Orthorhombic Li2SiTeSe2 from first principles

Li2SiTeSe2 was built from Cu2SiS3 (Cmc21) by replacing 66.7% of the S by Se in an ordered pattern, then replacing Cu by Li, then replacing S by Te.

The geometry is from PBEsol (VASP, 520 eV cutoff) under symmetry constraints. Values from the hybrid HSE06 (VASP) and the machine-learned potential PET-OMat-S+D3(BJ) follow a separate relaxation.

Computing times, on virtual CPUs of a shared Intel Xeon server
Method | k-points | One run
PBEsol (VASP) | 4×4×4 | not given
r2SCAN (GPAW) | 4×4×4 | 3.2 min on 4 CPUs
PBE0-1/3 (VASP) | 2×2×2 | not given
HSE06 (VASP) | 3×3×3 | not given
PET-OMat-S+D3(BJ) | n/a | under 1 s on 1 CPU
One run is the wall time to compute the 12-atom cell from scratch, at fixed geometry with those k-points, plus any analysis of its bands, orbitals and charges, which differs between methods. Semilocal runs correct the energies, forces and stresses of HSE06 (VASP) for a coarse k-mesh, and a single run's time leaves them out.

Spin-orbit coupling is left out of the properties listed below, though the crystal holds Te. The HSE06 k-mesh is coarse, which can put its gap about 0.05 eV off.

data_Li2SiTeSe2
_symmetry_space_group_name_H-M 'Cmc21'
_symmetry_Int_Tables_number 36
_cell_length_a 12.106
_cell_length_b 7.258
_cell_length_c 6.729
_cell_angle_alpha 90
_cell_angle_beta 90
_cell_angle_gamma 90
loop_
_atom_site_label
_atom_site_fract_x
_atom_site_fract_y
_atom_site_fract_z
Si1 0 0.3244 0.0396
Te1 0 0.6598 0.1546
Se1 0.1578 0.185 0.1266
Li1 0.1771 0.1396 0.4954

Li has 3 Se at 2.51 to 2.53 and 1 Te at 2.80 Å; Si has 2 Se at 2.24 and 2 Te at 2.55 to 2.59 Å.

Property | PBEsol | HSE06 | PET-OMat-S+D3(BJ)
Band gap (eV) | 1.93 | 2.88 | n/a
Formation energy (eV/atom) | −0.742 | −0.878 | −0.763
Volume per atom (Å³) | 24.64 | 25.06 | 23.99
Mean static permittivity | 8.1 | n/a | n/a
Bulk modulus (GPa) | 29 | n/a | 32
Harmonic-mean electron mass (m_e) | 0.515 | 0.543 | n/a

In PBEsol the gap is indirect; the valence edge is mainly Se p and Te p. PBE0-1/3 typically makes a semiconductor's gap 1.1 eV too wide. The hybrid PBE0-1/3 in the program VASP disagrees on the band gap, giving 4.04 eV.

At 0 K, PBEsol finds no imaginary vibration at the zone centre.